IrCo4Ni (C2)

The starting structure is that of Co (Fm-3m), with 1/6 of the Co replaced by Ni and 1/6 of the Co replaced by Ir in one ordered arrangement.

How was it computed?
VASP relaxed the cell in PBEsol, with PBE PAW potentials (Co, Ni, Ir), a 450 eV cutoff, Gaussian smearing of 0.1 eV. That geometry also served for r2SCAN (VASP). A copy was also relaxed with the machine-learned potential PET-OMat-S.

Computing times, on virtual CPUs of a shared Intel Xeon server
Method | k-points | One run
PBEsol (VASP) | 10×10×9 | not given
r2SCAN (VASP) | 10×10×9 | not given
TASK (VASP) | 10×10×9 | not given
PET-OMat-S | n/a | under 1 s on 1 CPU
PBEsol+DMFT (w2dynamics) | 10×10×8 | 9.7 min on 16 CPUs
One run is the wall time to compute the 6-atom cell from scratch, at fixed geometry with those k-points, plus any analysis of its bands, orbitals and charges, which differs between methods. DMFT's k-points and times are for primitive cells, which can have fewer atoms, and one run covers its bands and all the iterations of its loop.

Bulk IrCo4Ni was computed with parallel spins. At its relaxed geometry under PBEsol, one antiparallel start ends about 75 meV per magnetic atom higher, and no other order was tried. The k-mesh alone can make changes of about 3% in the density of states, so its trend here is hardly resolved.

Where are the atoms?
data_IrCo4Ni
_symmetry_space_group_name_H-M 'C2'
_symmetry_Int_Tables_number 5
_cell_length_a 4.329
_cell_length_b 7.497
_cell_length_c 4.34
_cell_angle_alpha 90
_cell_angle_beta 109.16
_cell_angle_gamma 90
loop_
_atom_site_label
_atom_site_fract_x
_atom_site_fract_y
_atom_site_fract_z
Co1 0 0.3331 0
Co2 0 0.1714 0.5
Co3 0 0.4985 0.5
Co4 0 0.8307 0.5
Ni1 0 0.6664 0
Ir1 0 0.9999 0

What does the calculation predict?
Formation energy (eV/atom): PBEsol gives 0.032, PET-OMat-S gives 0.021
Spin moment per atom (μB): PBEsol gives 1.19, r2SCAN gives 1.46
Volume per atom (Å³): PBEsol gives 11.09, PET-OMat-S gives 11.57
Bulk modulus (GPa): PET-OMat-S gives 160

It has no band gap in PBEsol, and the states at the Fermi level are mainly Co d. In Quantum ESPRESSO, PBEsol gives a spin moment per atom of 1.30 μB. Dynamical mean-field theory (PBEsol+DMFT in w2dynamics; U = 7.3 eV and J = 0.88 eV on Co d; U = 8.5 eV and J = 0.93 eV on Ni d) describes the paramagnet at 600 K. Such results depend on U and J. The paramagnet is a Fermi liquid. It has a mass enhancement of 1.9 and unscreened d moments of up to 0.8 μB.

What is known of its stability?
At 0 K, PET-OMat-S finds no imaginary vibration in a supercell of 48 atoms. In PBEsol it is unstable against its elements.